Relaxed structures: Na2ScSbSe4

In Na2ScSbSe4, every Se atom was replaced by S or Te. Each began in the structure of Na2ScSbSe4, and the atoms and the lattice relaxed within its symmetry.

Na2ScSbSe4 (P2/m), relaxed in LDA (GPAW):
{"group": "P2/m", "cell": {"a": 6.915, "b": 3.941, "c": 7.116, "beta": 108.46}, "sites": [["Na", "1a", 0, 0, 0], ["Na", "1e", 0.5, 0.5, 0], ["Sb", "1g", 0.5, 0, 0.5], ["Sc", "1f", 0, 0.5, 0.5], ["Se", "2m", 0.23, 0, 0.722], ["Se", "2n", 0.2426, 0.5, 0.2698]]}

Na2ScSbSe4 (P2/m), relaxed in MS0 (VASP):
{"group": "P2/m", "cell": {"a": 7.043, "b": 4.031, "c": 7.29, "beta": 108.48}, "sites": [["Na", "1a", 0, 0, 0], ["Na", "1e", 0.5, 0.5, 0], ["Sb", "1g", 0.5, 0, 0.5], ["Sc", "1f", 0, 0.5, 0.5], ["Se", "2m", 0.2308, 0, 0.7214], ["Se", "2n", 0.2445, 0.5, 0.2716]]}

Na2ScSbS4 (P2/m), relaxed in MS0 (VASP):
{"group": "P2/m", "cell": {"a": 6.762, "b": 3.872, "c": 6.936, "beta": 108.8}, "sites": [["Na", "1a", 0, 0, 0], ["Na", "1e", 0.5, 0.5, 0], ["S", "2m", 0.2301, 0, 0.7204], ["S", "2n", 0.2432, 0.5, 0.2723], ["Sb", "1g", 0.5, 0, 0.5], ["Sc", "1f", 0, 0.5, 0.5]]}

Na2ScSbTe4 (P2/m), relaxed in LDA (GPAW):
{"group": "P2/m", "cell": {"a": 7.382, "b": 4.215, "c": 7.67, "beta": 108.34}, "sites": [["Na", "1a", 0, 0, 0], ["Na", "1e", 0.5, 0.5, 0], ["Sb", "1g", 0.5, 0, 0.5], ["Sc", "1f", 0, 0.5, 0.5], ["Te", "2m", 0.2324, 0, 0.7231], ["Te", "2n", 0.2453, 0.5, 0.2704]]}

Na2ScSbTe4 (P2/m), relaxed in MS0 (VASP):
{"group": "P2/m", "cell": {"a": 7.527, "b": 4.302, "c": 7.875, "beta": 108.38}, "sites": [["Na", "1a", 0, 0, 0], ["Na", "1e", 0.5, 0.5, 0], ["Sb", "1g", 0.5, 0, 0.5], ["Sc", "1f", 0, 0.5, 0.5], ["Te", "2m", 0.234, 0, 0.7215], ["Te", "2n", 0.2481, 0.5, 0.2735]]}

Na2ScSbS4 (P2/m), held on the lattice of Na2ScSbSe4, relaxed in r2SCAN (our DFT code):
{"group": "P2/m", "cell": {"a": 7.044, "b": 4.021, "c": 7.28, "beta": 108.45}, "sites": [["Na", "1a", 0, 0, 0], ["Na", "1e", 0.5, 0.5, 0], ["S", "2m", 0.2244, 0, 0.7062], ["S", "2n", 0.2474, 0.5, 0.2874], ["Sb", "1g", 0.5, 0, 0.5], ["Sc", "1f", 0, 0.5, 0.5]]}

Na2ScSbS4 (P2/m), held on the lattice of Na2ScSbSe4, relaxed in PBEsol (our DFT code):
{"group": "P2/m", "cell": {"a": 6.987, "b": 3.985, "c": 7.25, "beta": 108.33}, "sites": [["Na", "1a", 0, 0, 0], ["Na", "1e", 0.5, 0.5, 0], ["S", "2m", 0.2236, 0, 0.7043], ["S", "2n", 0.2477, 0.5, 0.2888], ["Sb", "1g", 0.5, 0, 0.5], ["Sc", "1f", 0, 0.5, 0.5]]}

Na2ScSbS4 (P2/m), held on the lattice of Na2ScSbSe4, relaxed in MS0 (VASP):
{"group": "P2/m", "cell": {"a": 7.042, "b": 4.031, "c": 7.29, "beta": 108.48}, "sites": [["Na", "1a", 0, 0, 0], ["Na", "1e", 0.5, 0.5, 0], ["S", "2m", 0.2247, 0, 0.7073], ["S", "2n", 0.2473, 0.5, 0.2864], ["Sb", "1g", 0.5, 0, 0.5], ["Sc", "1f", 0, 0.5, 0.5]]}
